Relaxed structures: Mg3Zn2O5

The amount of As in Mg3Zn2O5 was varied, by putting it in place of one O atom (site 1 of 3) in cells of 20 and 10 atoms. In each cell the atoms and the lattice relaxed.

Mg3Zn2O5 (Immm), relaxed in WC (SIESTA):
{"group": "Immm", "cell": {"a": 3.008, "b": 4.249, "c": 15.024}, "sites": [["Mg", "2c", 0, 0, 0.5], ["Mg", "4i", 0, 0, 0.3013], ["O", "2b", 0, 0.5, 0.5], ["O", "4j", 0, 0.5, 0.0997], ["O", "4j", 0, 0.5, 0.2979], ["Zn", "4i", 0, 0, 0.101]]}

As substituting for O (site 1 of 3) in Mg3Zn2O5 (Immm), 10% As, relaxed in PBEsol (VASP):
20
Lattice="3.1477 4.2081 -0.0019 3.1481 -4.2082 -0.0117 -1.5561 -2.1129 -8.2971" pbc="T T T"
Mg 3.039 -4.229 -8.26
Mg 3.023 -0.008 -8.303
O 3.08 -2.116 -8.104
O 1.492 -0.039 -6.778
O 1.489 -4.205 -6.735
Zn 4.629 -2.082 -6.598
Zn 1.55 -2.159 -6.517
Mg 3.036 -0.015 -5.411
O -0.095 -2.116 -5.281
O 3.092 -2.123 -5.193
Mg 0.115 -0.017 -5.212
O 1.629 -0.016 -3.794
Mg 2.395 -1.781 -3.301
Mg 2.378 1.77 -3.338
As 4.601 0 -3.179
O 2.99 -2.058 -1.373
O 2.978 2.049 -1.396
Zn 3.014 -4.213 -1.334
Zn 3.103 -0.002 -1.179
O 1.403 -0.008 -0.06

As substituting for O (site 1 of 3) in Mg3Zn2O5 (Immm), 10% As, relaxed in WC (SIESTA):
20
Lattice="3.0742 4.3685 0.0666 3.077 -4.3706 0.0597 -1.7038 -2.1908 -8.1271" pbc="T T T"
Mg 2.912 -4.368 -8.019
O 2.908 -2.194 -7.827
O 1.354 -4.375 -6.558
O 1.339 -0.023 -6.58
Zn 1.367 -2.246 -6.317
Zn 4.397 -2.157 -6.323
Mg 2.803 -0.017 -5.161
O -0.253 -2.216 -5.097
Mg -0.103 -0.016 -5.101
O 2.857 -2.181 -4.924
O 1.342 -0.015 -3.534
Mg 1.848 -1.889 -3.071
As 4.319 -0.009 -3.059
Mg 1.825 1.875 -3.114
O 3.106 -2.335 -1.423
Zn 0.019 -0.01 -1.421
O 3.104 2.311 -1.429
Zn 3.137 0.018 -1.078
O 1.532 -0.012 0
Mg 4.617 2.169 0.093

As substituting for O (site 1 of 3) in Mg3Zn2O5 (Immm), 20% As, spin-polarized, relaxed in PBEsol (VASP):
10
Lattice="-2.8984 -0.0003 0.0003 0.0004 5.4923 -0.193 1.4499 -2.4438 -7.5332" pbc="T T T"
O -0.019 -2.265 -7.28
O -1.47 0.08 -6.346
Zn -1.471 3.585 -5.929
Mg -0.022 0.84 -5.202
O -0.025 2.765 -4.687
Mg -1.473 2.897 -3.13
As -1.475 0.138 -2.995
O -0.023 2.937 -1.576
Zn -0.021 4.893 -1.168
Mg -1.471 2.168 -0.326

As substituting for O (site 1 of 3) in Mg3Zn2O5 (Immm), 20% As, spin-polarized, relaxed in WC (SIESTA):
10
Lattice="-2.9183 -0.0003 -0.0001 0.0005 5.4875 -0.1897 1.4588 -2.448 -7.5818" pbc="T T T"
O -0.021 -2.3 -7.317
O -1.482 0.055 -6.394
Zn -1.482 3.581 -5.962
Mg -0.024 0.842 -5.243
O -0.025 2.781 -4.728
Mg -1.485 2.921 -3.153
As -1.482 0.163 -3.003
O -0.021 2.939 -1.587
Zn -0.022 4.869 -1.132
Mg -1.48 2.14 -0.345
